Relaxed structures: SnGeTe2

Sheets with different numbers of (0001) layers were taken from layered SnGeTe2, stacked as in the bulk. Indices refer to the conventional cell of the ordered crystal (R3m). Each sheet stands free in vacuum, and its atoms and in-plane lattice relaxed.

SnGeTe2 (R3m), relaxed in r2SCAN+rVV10 (VASP):
{"group": "R3m", "cell": {"a": 4.187, "c": 24.676}, "sites": [["Ge", "3a", 0, 0, 0.1738], ["Sn", "3a", 0, 0, 0.9986], ["Te", "3a", 0, 0, 0.5957], ["Te", "3a", 0, 0, 0.7824]]}

SnGeTe2 (R3m), relaxed in rev-vdW-DF2 (Quantum ESPRESSO):
{"group": "R3m", "cell": {"a": 4.223, "c": 24.172}, "sites": [["Ge", "3a", 0, 0, 0.8258], ["Sn", "3a", 0, 0, 0.999], ["Te", "3a", 0, 0, 0.2198], ["Te", "3a", 0, 0, 0.405]]}

SnGeTe2 (R3m), relaxed in LDA (SIESTA):
{"group": "R3m", "cell": {"a": 4.183, "c": 23.457}, "sites": [["Ge", "3a", 0, 0, 0.1752], ["Sn", "3a", 0, 0, 0.0029], ["Te", "3a", 0, 0, 0.5939], ["Te", "3a", 0, 0, 0.7785]]}

A sheet of SnGeTe2 (R3m), 1 layer, relaxed in r2SCAN+rVV10 (VASP):
4
Lattice="4.1218 0 0 -2.0609 3.5696 0 0 0 18.3396" pbc="T T F"
Sn 0 0 6.445
Te 0 2.38 8.137
Ge 2.061 1.19 10.482
Te 0 0 11.908

A sheet of SnGeTe2 (R3m), 1 layer, relaxed in rev-vdW-DF2 (Quantum ESPRESSO):
4
Lattice="4.146 0 0 -2.073 3.5906 0 0 0 18.3396" pbc="T T F"
Sn 0 0 6.451
Te 0 2.394 8.163
Ge 2.073 1.197 10.458
Te 0 0 11.9

A sheet of SnGeTe2 (R3m), 1 layer, relaxed in LDA (SIESTA):
4
Lattice="4.1108 0 0 -2.0554 3.5601 0 0 0 18.3396" pbc="T T F"
Sn 0 0 6.518
Te 0 2.373 8.226
Ge 2.055 1.187 10.397
Te 0 0 11.831
